Hexagonal PuSn2 from first principles

This crystal was modelled from PuGa2 (P6/mmm) by replacing Ga by Sn.

Method
We optimised the atoms and lattice with plane-wave PBEsol in VASP, keeping the symmetry. We then ran PBEsol+SOC (VASP) on the result.

Computing times, on virtual CPUs of a shared Intel Xeon server
Method | k-points | One run
PBEsol (VASP) | 10×10×12 | 68 s on 4 CPUs
PBEsol+SOC (VASP) | 10×10×12 | 5.4 min on 8 CPUs
r2SCAN (VASP) | 10×10×12 | 2.6 min on 6 CPUs
r2SCAN-L (VASP) | 10×10×12 | 34 min on 1 CPU
One run is the wall time to compute the 3-atom cell from scratch, at fixed geometry with those k-points, plus any analysis of its bands, orbitals and charges, which differs between methods.

A machine-learned potential finds that this structure, once disturbed, distorts and gains at least 7 meV per atom. In compounds of U, Np and Pu the orbital moment opposes the spin and is usually the larger, so a spin moment doesn't compare with a measured moment. Several 5f metals to which DFT gives moments, such as δ-Pu and UAl2, really have no magnetic order. Spin-orbit coupling is strong in a 5f shell, and a method leaves it out unless its name or settings say otherwise. Spin-orbit coupling splits 5f bands by about 1 eV, so the gaps, masses and densities of states of a method without it are rough. Energies that count from Pu use its fcc form with parallel spins, and not the stable α phase. PBEsol: Without a Hubbard U, the 5f levels lie too near the Fermi level, and PBEsol's volumes for magnetic 5f compounds are typically 4 to 5% below the measured ones. PBEsol+SOC: Without a Hubbard U, the 5f levels lie too near the Fermi level. The density of states is a broadened average over interpolated bands, and can be 20% or more from the value at the Fermi level itself. Bulk PuSn2 (PuSn2) was computed with parallel spins. At its relaxed geometry under PBEsol, one antiparallel start ends about 20 meV per magnetic atom higher, and no other order was tried.

Structure
The crystal is hexagonal (P6/mmm). Its primitive cell in JSON:
{"lattice_angstrom": [[-4.5329, 0.0, 2.6171], [4.5329, 0.0, 2.6171], [0.0, 3.1337, 0.0]], "species": ["Sn", "Sn", "Pu"], "fractional": [[0.3333, 0.6667, 0.5], [0.6667, 0.3333, 0.5], [0.0, 0.0, 0.0]]}

Properties
Property | PBEsol | PBEsol+SOC
Formation energy (eV/atom) | −0.328 | n/a
Spin moment per atom (μB) | 1.94 | 1.79
Volume per atom (Å³) | 24.78 | n/a
Density of states within 0.4 eV of E_F (states/eV per atom) | 2.13 | 1.89

It has no band gap in PBEsol, and the states at the Fermi level are mainly Pu f.

Stability
At 0 K, the machine-learned potential PET-OMat-S finds almost no stiffness against one strain.